Trigonal Nb2TiMo4 from first principles

Nb2TiMo4 was modelled from Nb2WMo4 (R3m; itself made from Mo by substitution) by replacing W by Ti.

How was it computed?
Structure relaxed by r2SCAN in our DFT code. Relaxed separately: PBEsol (our DFT code).

Computing times, on virtual CPUs of a shared AMD EPYC server
Method | k-points | One run
r2SCAN (our DFT code) | 11×11×11 | 2.7 min on 1 CPU
PBEsol (our DFT code) | 11×11×11 | 1.7 min on 1 CPU
MS-PBEl (VASP) | 11×11×11 | not given
MS2 (VASP) | 11×11×11 | not given
HSE06 (our DFT code) | 9×9×9 | 1.9 min on 12 CPUs
HSEsol (our DFT code) | 9×9×9 | 89 s on 12 CPUs
One run is the wall time to compute the 7-atom cell from scratch, at fixed geometry with those k-points, plus any analysis of its bands, orbitals and charges, which differs between methods.

The resistivity is only the part that phonons cause in a perfect, ordered crystal, by the Boltzmann equation with harmonic phonons and no thermal expansion. In tests, half of 74 compounds measured 1.1 to 2 times r2SCAN's value, or 1.2 to 2.1 times PBEsol's, in part from their defects. A quarter measured more, carbides often several times as much, and a few about a third less than was computed. The mean over directions is the inverse of the mean conductivity, and is near a polycrystal's value.

Where are the atoms?
The crystal is trigonal (R3m). Its primitive cell in POSCAR format:
Nb2TiMo4
1.0
-4.5065 0 0
2.2532 -3.9027 0
2.2532 1.3009 6.4685
Nb Mo Ti
2 4 1
Direct
0.1431 0.5715 0.7146
0.8491 0.4245 0.2736
0.996 0.998 0.994
0.5748 0.2874 0.8623
0.7139 0.857 0.5709
0.4324 0.7162 0.1486
0.2907 0.1454 0.4361

What does the calculation predict?
Method | Formation energy (eV/atom) | Volume per atom (Å³) | Resistivity from phonons at 300 K (mean over directions), in μΩ cm | Bulk modulus (GPa)
r2SCAN | −0.099 | 16.25 | 15.4 | n/a
PBEsol | −0.105 | 15.87 | 11.4 | 224

It has no band gap in r2SCAN, and the states at the Fermi level are mainly Mo d and Nb d. It has none in HSE06 or HSEsol either.

What is known of its stability?
At 0 K, r2SCAN finds no imaginary vibration in a supercell of 448 atoms.